Relaxed structures: SiC

In SiC, one C atom in 20 (site 4 of 5) was replaced by B, N or P. All runs used one cell of 40 atoms, in which the atoms and the lattice relaxed.

B substituting for C (site 4 of 5) in SiC (P3m1), 1 in 20, relaxed in r2SCAN (VASP):
{"group": "P3m1", "cell": {"a": 6.169, "c": 12.673}, "sites": [["B", "1a", 0, 0, 0.5467], ["C", "1a", 0, 0, 0.9505], ["C", "1b", "1/3", "2/3", 0.3498], ["C", "1c", "2/3", "1/3", 0.1481], ["C", "1c", "2/3", "1/3", 0.751], ["C", "3d", 0.1667, 0.3335, 0.1497], ["C", "3d", 0.1681, 0.3362, 0.7522], ["C", "3d", 0.3365, 0.1683, 0.347], ["C", "3d", 0.5002, 0.0003, 0.9512], ["C", "3d", 0.5006, 0.0011, 0.5494], ["Si", "1a", 0, 0, 0.3945], ["Si", "1a", 0, 0, 0.8005], ["Si", "1b", "1/3", "2/3", 0.1998], ["Si", "1c", "2/3", "1/3", 0.0003], ["Si", "1c", "2/3", "1/3", 0.6009], ["Si", "3d", 0.1667, 0.3334, 0.0006], ["Si", "3d", 0.1698, 0.3395, 0.6031], ["Si", "3d", 0.335, 0.1675, 0.1986], ["Si", "3d", 0.5001, 0.0001, 0.8022], ["Si", "3d", 0.5003, 0.0006, 0.3988]]}

N substituting for C (site 4 of 5) in SiC (P3m1), 1 in 20, spin-polarized, relaxed in r2SCAN (VASP):
{"group": "P3m1", "cell": {"a": 6.146, "c": 12.559}, "sites": [["C", "1a", 0, 0, 0.9507], ["C", "1b", "1/3", "2/3", 0.3503], ["C", "1c", "2/3", "1/3", 0.1513], ["C", "1c", "2/3", "1/3", 0.7492], ["C", "3d", 0.0001, 0.5, 0.9503], ["C", "3d", 0.1658, 0.3316, 0.749], ["C", "3d", 0.1667, 0.3335, 0.1505], ["C", "3d", 0.3323, 0.1661, 0.3513], ["C", "3d", 0.5004, 0.0008, 0.549], ["N", "1a", 0, 0, 0.5495], ["Si", "1a", 0, 0, 0.3972], ["Si", "1a", 0, 0, 0.801], ["Si", "1b", "1/3", "2/3", 0.2002], ["Si", "1c", "2/3", "1/3", 0.001], ["Si", "1c", "2/3", "1/3", 0.5986], ["Si", "3d", 0.1667, 0.3335, 0.0008], ["Si", "3d", 0.1702, 0.3404, 0.5999], ["Si", "3d", 0.3322, 0.1661, 0.2005], ["Si", "3d", 0.5002, 0.0004, 0.399], ["Si", "3d", 0.5005, 0.0009, 0.8]]}

P substituting for C (site 4 of 5) in SiC (P3m1), 1 in 20, relaxed in r2SCAN (VASP):
{"group": "P3m1", "cell": {"a": 6.213, "c": 12.728}, "sites": [["C", "1a", 0, 0, 0.9512], ["C", "1b", "1/3", "2/3", 0.3498], ["C", "1c", "2/3", "1/3", 0.1476], ["C", "1c", "2/3", "1/3", 0.751], ["C", "3d", 0.167, 0.334, 0.1495], ["C", "3d", 0.1684, 0.3368, 0.7544], ["C", "3d", 0.3379, 0.169, 0.3455], ["C", "3d", 0.5003, 0.0006, 0.952], ["C", "3d", 0.5022, 0.0044, 0.5483], ["P", "1a", 0, 0, 0.5492], ["Si", "1a", 0, 0, 0.3786], ["Si", "1a", 0, 0, 0.8014], ["Si", "1b", "1/3", "2/3", 0.1996], ["Si", "1c", "2/3", "1/3", 0.0006], ["Si", "1c", "2/3", "1/3", 0.5997], ["Si", "3d", 0.1667, 0.3334, 0.0009], ["Si", "3d", 0.1878, 0.3757, 0.6074], ["Si", "3d", 0.3355, 0.1677, 0.197], ["Si", "3d", 0.5006, 0.0012, 0.3983], ["Si", "3d", 0.5006, 0.0013, 0.8038]]}

P substituting for C (site 4 of 5) in SiC (P3m1), 1 in 20, relaxed in PBEsol (VASP):
{"group": "P3m1", "cell": {"a": 6.218, "c": 12.73}, "sites": [["C", "1a", 0, 0, 0.9511], ["C", "1b", "1/3", "2/3", 0.3499], ["C", "1c", "2/3", "1/3", 0.1476], ["C", "1c", "2/3", "1/3", 0.7511], ["C", "3d", 0.167, 0.334, 0.1497], ["C", "3d", 0.1684, 0.3367, 0.7544], ["C", "3d", 0.3388, 0.1694, 0.3457], ["C", "3d", 0.5003, 0.0006, 0.9521], ["C", "3d", 0.5019, 0.0038, 0.5486], ["P", "1a", 0, 0, 0.5479], ["Si", "1a", 0, 0, 0.3768], ["Si", "1a", 0, 0, 0.8013], ["Si", "1b", "1/3", "2/3", 0.1996], ["Si", "1c", "2/3", "1/3", 0.0005], ["Si", "1c", "2/3", "1/3", 0.6], ["Si", "3d", 0.1667, 0.3334, 0.001], ["Si", "3d", 0.1869, 0.3739, 0.6074], ["Si", "3d", 0.3355, 0.1678, 0.1969], ["Si", "3d", 0.5005, 0.0011, 0.3984], ["Si", "3d", 0.5007, 0.0015, 0.8039]]}
